Crystal record: Ho2GdAl2 (Pnnm)

The starting structure is that of Ho3Al2 (P42/mnm), with the Ho on one of its sites replaced by Gd.

VASP relaxed the atoms and the lattice in PBE+U, with PBE PAW potentials (Al, Gd, Ho_3), a 520 eV cutoff, Gaussian smearing of 0.1 eV, U = 6 eV on Gd f and 3×3×4 k-points along the computed cell's own vectors. The spins are collinear and spin–orbit coupling is left out, so no moment has an orbital part. An atom's moment is the part within a sphere round it, so the atoms' moments needn't add up to the cell's. In a test, a search of spin orders like the one below ended with antiparallel spins for three in four known antiferromagnets, and with parallel ones for seven in eight ferromagnets.

Computing times, on virtual CPUs of a shared Intel Xeon server
Method | k-points | Work | Runs | Total CPU time
PBE+U (VASP) | 3×3×4 | 1 cell of 20 atoms, relaxed | 8 | 16 h
A total includes any relaxation, mostly from another method's geometry, and further runs for band edges, spin states, other properties or references, whose cells and meshes can differ.

The relaxed crystal lies within 0.1 Å of the higher symmetry P42/mnm. In a test of crystals so near a higher symmetry, about one in twenty had stopped over 1 meV per atom short of its minimum. The 4f electrons of Ho are frozen in the core, as in Ho³⁺, so no computed moment includes theirs. By Hund's rules the free ion has 10 μB, from spin and orbit together, and a crystal's field can lower that. The PBE+U formation energy is against the pure elements, each relaxed by the same method, and has no fitted corrections. In a test on known compounds, such values lay typically 0.05 eV per atom from measured enthalpies, and over 0.18 in one case of ten. It doesn't show whether the crystal is stable against other compounds.

The crystal is orthorhombic (Pnnm). Its 20-atom cell in POSCAR format:
Ho2GdAl2
1.0
8.2239 0 0
0 8.2549 0
0 0 7.6244
Al Gd Ho
8 4 8
Direct
0.3802 0.6178 0.3046
0.6198 0.3822 0.3046
0.1198 0.1178 0.8046
0.8802 0.8822 0.8046
0.3802 0.6178 0.6954
0.6198 0.3822 0.6954
0.1198 0.1178 0.1954
0.8802 0.8822 0.1954
0.2016 0.797 0
0.7984 0.203 0
0.2984 0.297 0.5
0.7016 0.703 0.5
0 0.5 0.2508
0.5 0 0.7508
0.5 0 0.2492
0 0.5 0.7492
0.1523 0.8514 0.5
0.8477 0.1486 0.5
0.3477 0.3514 0
0.6523 0.6486 0

Spin moments in μB, without the 4f electrons of Ho, in the same order of atoms:
PBE+U: −0.01 0.01 −0.01 0.01 −0.01 0.01 −0.01 0.01 7.05 −7.05 7.05 −7.05 0.00 0.00 0.00 0.00 0.02 −0.02 0.02 −0.02

Property | Method and value
Net spin moment of the 20-atom cell, without the 4f electrons of Ho | PBE+U gives 0.00 μB
Formation energy | PBE+U gives −0.313 eV/atom
Volume | PBE+U gives 25.88 Å³ per atom

In PBE+U the state given has antiparallel spins that cancel, and no gap or one of under 0.1 eV. Its spins started with sizes of 7 μB on Gd. The crystal was first relaxed from a start with parallel spins, and two other patterns of signs were then tried at that geometry. The lower lay 17 meV per atom of Gd below the first state, so it was relaxed in its turn and is the one given. The first had parallel spins, with a net moment of 31.49 μB for this cell. An order that wasn't tried may lie lower. The relaxation kept the symmetry of the atoms and their starting spins. Any distortions of under 0.02 Å were then averaged out. The crystal started in the space group P42/mnm and ended in Pnnm. That change may belong to this one state at 0 K, and need not be seen in a sample.